Crystal record: Mn3Fe2TiO8 (C2/m)

The starting structure is that of VMn5O8 (C2/m), with the Mn on one of its sites replaced by Fe, and V replaced by Ti.

VASP relaxed the atoms and the lattice in PBE+U, with PBE PAW potentials (O, Ti_pv, Mn_pv, Fe_pv), a 520 eV cutoff, Gaussian smearing of 0.05 eV, U = 3.9 eV on Mn d, U = 5.3 eV on Fe d and 4×4×4 k-points along the computed cell's own vectors. r2SCAN was run once at that geometry, with no U, from the same starting spins. The spins are collinear and spin–orbit coupling is left out, so no moment has an orbital part. An atom's moment is the part within a sphere round it, so the atoms' moments needn't add up to the cell's. In a test, such moments on V to Ni lay typically 0.2 to 0.4 μB from measured ordered moments. In a test, a search of spin orders like the one below ended with antiparallel spins for three in four known antiferromagnets, and with parallel ones for seven in eight ferromagnets.

Computing times, on virtual CPUs of a shared server
Method | k-points | Work | Runs | Total CPU time
PBE+U (VASP) | 4×4×4 | 1 cell of 28 atoms, relaxed | 9 | 14 h
r2SCAN (VASP) | 4×4×4 | 1 cell of 28 atoms, fixed geometry | 1 | 3.3 h
A total includes any relaxation, mostly from another method's geometry, and further runs for band edges, spin states, other properties or references, whose cells and meshes can differ.

A machine-learned potential finds that the relaxed structure, once disturbed, distorts and gains about 14 meV per atom or more. The PBE+U formation energy is against the pure elements, each relaxed by the same method but with no U on Mn or Fe. It includes the fitted corrections of Wang et al. (2021) that the Materials Project uses: −0.687 eV for each O, −1.668 eV for each Mn and −2.256 eV for each Fe. In a test on known compounds, such values lay typically 0.05 eV per atom from measured enthalpies, and over 0.18 in one case of ten. It doesn't show whether the crystal is stable against other compounds.

The crystal is monoclinic, C2/m (No. 12), with a = 19.831 Å, b = 6.183 Å, c = 5.401 Å, β = 99.7°. These and the sites are of the conventional cell, and the computed one has 28 atoms.

Element | Site | Position | Spin moment in PBE+U (μB) | Spin moment in r2SCAN (μB)
O | 8j | 0.3185, 0.2678, 0.3996 | 0.04 | 0.06
O | 8j | 0.4412, 0.2298, 0.0974 | 0.00 | 0.03
O | 4i | 0.5677, 0, 0.3831 | 0.05 | 0.05
O | 4i | 0.0564, 0, 0.3246 | 0.02 | 0.05
O | 4i | 0.1816, 0, 0.0826 | 0.11 | 0.14
O | 4i | 0.6878, 0, 0.1391 | 0.07 | 0.09
Ti | 4i | 0.2148, 0, 0.7829 | 0.02 | 0.02
Mn | 4i | 0.3629, 0, 0.2477 | −4.58 | −4.46
Mn | 4h | 0, 0.2522, 1/2 | −4.57 | −4.46
Mn | 2a | 0, 0, 0 | 3.85 | 3.70
Mn | 2b | 0, 1/2, 0 | 3.84 | 3.70
Fe | 8j | 0.1318, 0.2345, 0.2442 | 4.05 | 3.88

Property | Method and value
Net spin moment of the 28-atom cell | PBE+U gives 6.00 μB, r2SCAN gives 6.00 μB
Formation energy | PBE+U gives −2.177 eV/atom
Volume | PBE+U gives 11.66 Å³ per atom

In PBE+U the state given has antiparallel spins that don't cancel, and a gap at the computed k-points. Its spins started with sizes of 5 μB on Mn and 5 μB on Fe. The crystal was first relaxed from a start with parallel spins, and two other patterns of signs were then tried at that geometry. The lower lay 33 meV per atom of Fe or Mn below the first state, so it was relaxed in its turn and is the one given. The first had parallel spins, with a net moment of 46.00 μB for this cell. An order that wasn't tried may lie lower. The relaxation kept the symmetry of the atoms and their starting spins. Any distortions of under 0.02 Å were then averaged out.